Relaxed structures: In7P5As2

In In7P5As2, every In atom was replaced by Al or Ga. Each began in the structure of In7P5As2, and the atoms and the lattice relaxed within its symmetry.

In7P5As2 (R3m), relaxed in r2SCAN:
{"group": "R3m", "cell": {"a": 4.218, "c": 72.301}, "sites": [["As", "3a", 0, 0, 0.6079], ["As", "3a", 0, 0, 0.8918], ["In", "3a", 0, 0, 0.0011], ["In", "3a", 0, 0, 0.1418], ["In", "3a", 0, 0, 0.2875], ["In", "3a", 0, 0, 0.4282], ["In", "3a", 0, 0, 0.5715], ["In", "3a", 0, 0, 0.7146], ["In", "3a", 0, 0, 0.8553], ["P", "3a", 0, 0, 0.0365], ["P", "3a", 0, 0, 0.1772], ["P", "3a", 0, 0, 0.3229], ["P", "3a", 0, 0, 0.4636], ["P", "3a", 0, 0, 0.7501]]}

Ga7P5As2 (R3m), relaxed in r2SCAN:
{"group": "R3m", "cell": {"a": 3.898, "c": 66.84}, "sites": [["As", "3a", 0, 0, 0.1081], ["As", "3a", 0, 0, 0.392], ["Ga", "3a", 0, 0, 0.1448], ["Ga", "3a", 0, 0, 0.2853], ["Ga", "3a", 0, 0, 0.4285], ["Ga", "3a", 0, 0, 0.5718], ["Ga", "3a", 0, 0, 0.7123], ["Ga", "3a", 0, 0, 0.8583], ["Ga", "3a", 0, 0, 0.9989], ["P", "3a", 0, 0, 0.25], ["P", "3a", 0, 0, 0.5365], ["P", "3a", 0, 0, 0.6771], ["P", "3a", 0, 0, 0.8229], ["P", "3a", 0, 0, 0.9635]]}

Ga7P5As2 (R3m), relaxed in PBEsol:
{"group": "R3m", "cell": {"a": 3.89, "c": 66.699}, "sites": [["As", "3a", 0, 0, 0.1082], ["As", "3a", 0, 0, 0.392], ["Ga", "3a", 0, 0, 0.1449], ["Ga", "3a", 0, 0, 0.2853], ["Ga", "3a", 0, 0, 0.4285], ["Ga", "3a", 0, 0, 0.5718], ["Ga", "3a", 0, 0, 0.7123], ["Ga", "3a", 0, 0, 0.8583], ["Ga", "3a", 0, 0, 0.9988], ["P", "3a", 0, 0, 0.25], ["P", "3a", 0, 0, 0.5365], ["P", "3a", 0, 0, 0.677], ["P", "3a", 0, 0, 0.823], ["P", "3a", 0, 0, 0.9635]]}

Ga7P5As2 (R3m), held on the lattice of In7P5As2, relaxed in r2SCAN:
{"group": "R3m", "cell": {"a": 4.218, "c": 72.302}, "sites": [["As", "3a", 0, 0, 0.1079], ["As", "3a", 0, 0, 0.3916], ["Ga", "3a", 0, 0, 0.1449], ["Ga", "3a", 0, 0, 0.2853], ["Ga", "3a", 0, 0, 0.4286], ["Ga", "3a", 0, 0, 0.5719], ["Ga", "3a", 0, 0, 0.7122], ["Ga", "3a", 0, 0, 0.8584], ["Ga", "3a", 0, 0, 0.9987], ["P", "3a", 0, 0, 0.2501], ["P", "3a", 0, 0, 0.5367], ["P", "3a", 0, 0, 0.677], ["P", "3a", 0, 0, 0.8232], ["P", "3a", 0, 0, 0.9635]]}

Ga7P5As2 (R3m), held on the lattice of In7P5As2, relaxed in PBEsol:
{"group": "R3m", "cell": {"a": 4.199, "c": 71.956}, "sites": [["As", "3a", 0, 0, 0.6084], ["As", "3a", 0, 0, 0.8921], ["Ga", "3a", 0, 0, 0.0013], ["Ga", "3a", 0, 0, 0.1415], ["Ga", "3a", 0, 0, 0.2879], ["Ga", "3a", 0, 0, 0.4281], ["Ga", "3a", 0, 0, 0.5714], ["Ga", "3a", 0, 0, 0.7147], ["Ga", "3a", 0, 0, 0.855], ["P", "3a", 0, 0, 0.0365], ["P", "3a", 0, 0, 0.1767], ["P", "3a", 0, 0, 0.3231], ["P", "3a", 0, 0, 0.4633], ["P", "3a", 0, 0, 0.7499]]}
